Relaxed structures: RuPdGaAl

In RuPdGaAl, one Ga atom in 8 was replaced by Zn, Cd or Hg. All runs used one cell of 32 atoms, in which the atoms and the lattice relaxed.

RuPdGaAl (Pmmm), relaxed in HSE06:
{"group": "Pmmm", "cell": {"a": 3.088, "b": 4.187, "c": 4.209}, "sites": [["Al", "1d", 0.5, 0, 0.5], ["Ga", "1f", 0.5, 0.5, 0], ["Pd", "1g", 0, 0.5, 0.5], ["Ru", "1a", 0, 0, 0]]}

RuPdGaAl (Pmmm), relaxed in HSE12:
{"group": "Pmmm", "cell": {"a": 3.083, "b": 4.18, "c": 4.2}, "sites": [["Al", "1d", 0.5, 0, 0.5], ["Ga", "1f", 0.5, 0.5, 0], ["Pd", "1g", 0, 0.5, 0.5], ["Ru", "1a", 0, 0, 0]]}

Zn substituting for Ga in RuPdGaAl (Pmmm), 1 in 8, relaxed in r2SCAN:
{"group": "Immm", "cell": {"a": 8.399, "b": 8.421, "c": 12.354}, "sites": [["Al", "8k", 0.25, 0.25, 0.25], ["Al", "8n", 0.2486, 0.2523, 0.5], ["Ga", "2a", 0, 0, 0], ["Ga", "2c", 0, 0, 0.5], ["Ga", "2d", 0, 0.5, 0], ["Ga", "4i", 0, 0, 0.2507], ["Ga", "4j", 0, 0.5, 0.2522], ["Pd", "8l", 0, 0.25, 0.375], ["Pd", "8l", 0, 0.2514, 0.125], ["Ru", "8m", 0.2464, 0, 0.1266], ["Ru", "8m", 0.2497, 0.5, 0.1245], ["Zn", "2b", 0, 0.5, 0.5]]}

Zn substituting for Ga in RuPdGaAl (Pmmm), 1 in 8, relaxed in PBEsol:
{"group": "Immm", "cell": {"a": 8.369, "b": 8.397, "c": 12.323}, "sites": [["Al", "8k", 0.25, 0.25, 0.25], ["Al", "8n", 0.2484, 0.2524, 0.5], ["Ga", "2a", 0, 0, 0], ["Ga", "2c", 0, 0, 0.5], ["Ga", "2d", 0, 0.5, 0], ["Ga", "4i", 0, 0, 0.2507], ["Ga", "4j", 0, 0.5, 0.2521], ["Pd", "8l", 0, 0.2501, 0.375], ["Pd", "8l", 0, 0.2514, 0.1249], ["Ru", "8m", 0.2465, 0, 0.1266], ["Ru", "8m", 0.2497, 0.5, 0.1245], ["Zn", "2b", 0, 0.5, 0.5]]}

Zn substituting for Ga in RuPdGaAl (Pmmm), 1 in 8, relaxed in HSE06:
{"group": "Immm", "cell": {"a": 8.386, "b": 8.397, "c": 12.355}, "sites": [["Al", "8k", 0.25, 0.25, 0.25], ["Al", "8n", 0.2485, 0.2524, 0.5], ["Ga", "2a", 0, 0, 0], ["Ga", "2c", 0, 0, 0.5], ["Ga", "2d", 0, 0.5, 0], ["Ga", "4i", 0, 0, 0.2505], ["Ga", "4j", 0, 0.5, 0.2524], ["Pd", "8l", 0, 0.2496, 0.3748], ["Pd", "8l", 0, 0.2514, 0.125], ["Ru", "8m", 0.2461, 0, 0.1267], ["Ru", "8m", 0.2497, 0.5, 0.1245], ["Zn", "2b", 0, 0.5, 0.5]]}

Zn substituting for Ga in RuPdGaAl (Pmmm), 1 in 8, relaxed in HSE12:
{"group": "Immm", "cell": {"a": 8.372, "b": 8.38, "c": 12.334}, "sites": [["Al", "8k", 0.25, 0.25, 0.25], ["Al", "8n", 0.2485, 0.2524, 0.5], ["Ga", "2a", 0, 0, 0], ["Ga", "2c", 0, 0, 0.5], ["Ga", "2d", 0, 0.5, 0], ["Ga", "4i", 0, 0, 0.2505], ["Ga", "4j", 0, 0.5, 0.2524], ["Pd", "8l", 0, 0.2495, 0.3748], ["Pd", "8l", 0, 0.2514, 0.125], ["Ru", "8m", 0.2461, 0, 0.1267], ["Ru", "8m", 0.2497, 0.5, 0.1245], ["Zn", "2b", 0, 0.5, 0.5]]}

Cd substituting for Ga in RuPdGaAl (Pmmm), 1 in 8, relaxed in r2SCAN:
{"group": "Immm", "cell": {"a": 8.449, "b": 8.453, "c": 12.413}, "sites": [["Al", "8k", 0.25, 0.25, 0.25], ["Al", "8n", 0.2499, 0.2505, 0.5], ["Cd", "2b", 0, 0.5, 0.5], ["Ga", "2a", 0, 0, 0], ["Ga", "2c", 0, 0, 0.5], ["Ga", "2d", 0, 0.5, 0], ["Ga", "4i", 0, 0, 0.2505], ["Ga", "4j", 0, 0.5, 0.2517], ["Pd", "8l", 0, 0.2449, 0.3714], ["Pd", "8l", 0, 0.2526, 0.1248], ["Ru", "8m", 0.2411, 0, 0.1289], ["Ru", "8m", 0.2489, 0.5, 0.1241]]}

Cd substituting for Ga in RuPdGaAl (Pmmm), 1 in 8, relaxed in PBEsol:
{"group": "Immm", "cell": {"a": 8.418, "b": 8.429, "c": 12.381}, "sites": [["Al", "8k", 0.25, 0.25, 0.25], ["Al", "8n", 0.2494, 0.2508, 0.5], ["Cd", "2b", 0, 0.5, 0.5], ["Ga", "2a", 0, 0, 0], ["Ga", "2c", 0, 0, 0.5], ["Ga", "2d", 0, 0.5, 0], ["Ga", "4i", 0, 0, 0.2505], ["Ga", "4j", 0, 0.5, 0.2517], ["Pd", "8l", 0, 0.245, 0.3713], ["Pd", "8l", 0, 0.2525, 0.1247], ["Ru", "8m", 0.2414, 0, 0.1289], ["Ru", "8m", 0.2489, 0.5, 0.1241]]}

Cd substituting for Ga in RuPdGaAl (Pmmm), 1 in 8, relaxed in HSE06:
{"group": "Immm", "cell": {"a": 8.426, "b": 8.434, "c": 12.415}, "sites": [["Al", "8k", 0.25, 0.25, 0.25], ["Al", "8n", 0.2495, 0.2502, 0], ["Cd", "2d", 0, 0.5, 0], ["Ga", "2a", 0, 0, 0], ["Ga", "2b", 0, 0.5, 0.5], ["Ga", "2c", 0, 0, 0.5], ["Ga", "4i", 0, 0, 0.2502], ["Ga", "4j", 0, 0.5, 0.2484], ["Pd", "8m", 0.2449, 0, 0.3712], ["Pd", "8m", 0.2476, 0.5, 0.3753], ["Ru", "8l", 0, 0.2413, 0.1289], ["Ru", "8l", 0, 0.2509, 0.3759]]}

Cd substituting for Ga in RuPdGaAl (Pmmm), 1 in 8, relaxed in HSE12:
{"group": "Immm", "cell": {"a": 8.41, "b": 8.42, "c": 12.394}, "sites": [["Al", "8k", 0.25, 0.25, 0.25], ["Al", "8n", 0.2495, 0.2498, 0], ["Cd", "2a", 0, 0, 0], ["Ga", "2b", 0, 0.5, 0.5], ["Ga", "2c", 0, 0, 0.5], ["Ga", "2d", 0, 0.5, 0], ["Ga", "4i", 0, 0, 0.2483], ["Ga", "4j", 0, 0.5, 0.2502], ["Pd", "8m", 0.2449, 0.5, 0.3712], ["Pd", "8m", 0.2476, 0, 0.3752], ["Ru", "8l", 0, 0.2491, 0.3759], ["Ru", "8l", 0, 0.2586, 0.1289]]}

Hg substituting for Ga in RuPdGaAl (Pmmm), 1 in 8, relaxed in r2SCAN:
{"group": "Immm", "cell": {"a": 8.455, "b": 8.459, "c": 12.439}, "sites": [["Al", "8k", 0.25, 0.25, 0.25], ["Al", "8n", 0.25, 0.2497, 0.5], ["Ga", "2a", 0, 0, 0], ["Ga", "2c", 0, 0, 0.5], ["Ga", "2d", 0, 0.5, 0], ["Ga", "4i", 0, 0, 0.2501], ["Ga", "4j", 0, 0.5, 0.25], ["Hg", "2b", 0, 0.5, 0.5], ["Pd", "8l", 0, 0.2435, 0.3699], ["Pd", "8l", 0, 0.2522, 0.1244], ["Ru", "8m", 0.2415, 0, 0.1293], ["Ru", "8m", 0.2489, 0.5, 0.1239]]}

Hg substituting for Ga in RuPdGaAl (Pmmm), 1 in 8, relaxed in PBEsol:
{"group": "Immm", "cell": {"a": 8.425, "b": 8.435, "c": 12.406}, "sites": [["Al", "8k", 0.25, 0.25, 0.25], ["Al", "8n", 0.2494, 0.2499, 0], ["Ga", "2b", 0, 0.5, 0.5], ["Ga", "2c", 0, 0, 0.5], ["Ga", "2d", 0, 0.5, 0], ["Ga", "4i", 0, 0, 0.2498], ["Ga", "4j", 0, 0.5, 0.2498], ["Hg", "2a", 0, 0, 0], ["Pd", "8l", 0, 0.2479, 0.3756], ["Pd", "8l", 0, 0.2563, 0.13], ["Ru", "8m", 0.2417, 0.5, 0.3707], ["Ru", "8m", 0.2489, 0, 0.3761]]}

Hg substituting for Ga in RuPdGaAl (Pmmm), 1 in 8, relaxed in HSE06:
{"group": "Immm", "cell": {"a": 8.431, "b": 8.438, "c": 12.442}, "sites": [["Al", "8k", 0.25, 0.25, 0.25], ["Al", "8n", 0.2498, 0.2497, 0.5], ["Ga", "2a", 0, 0, 0], ["Ga", "2b", 0, 0.5, 0.5], ["Ga", "2c", 0, 0, 0.5], ["Ga", "4i", 0, 0, 0.2498], ["Ga", "4j", 0, 0.5, 0.2499], ["Hg", "2d", 0, 0.5, 0], ["Pd", "8m", 0.2437, 0, 0.3699], ["Pd", "8m", 0.2479, 0.5, 0.3756], ["Ru", "8l", 0, 0.2416, 0.1294], ["Ru", "8l", 0, 0.2509, 0.3761]]}

Hg substituting for Ga in RuPdGaAl (Pmmm), 1 in 8, relaxed in HSE12:
{"group": "Immm", "cell": {"a": 8.415, "b": 8.424, "c": 12.422}, "sites": [["Al", "8k", 0.25, 0.25, 0.25], ["Al", "8n", 0.2498, 0.2498, 0.5], ["Ga", "2a", 0, 0, 0], ["Ga", "2b", 0, 0.5, 0.5], ["Ga", "2c", 0, 0, 0.5], ["Ga", "4i", 0, 0, 0.2498], ["Ga", "4j", 0, 0.5, 0.2499], ["Hg", "2d", 0, 0.5, 0], ["Pd", "8m", 0.2436, 0, 0.3699], ["Pd", "8m", 0.2479, 0.5, 0.3756], ["Ru", "8l", 0, 0.2416, 0.1294], ["Ru", "8l", 0, 0.2509, 0.3761]]}
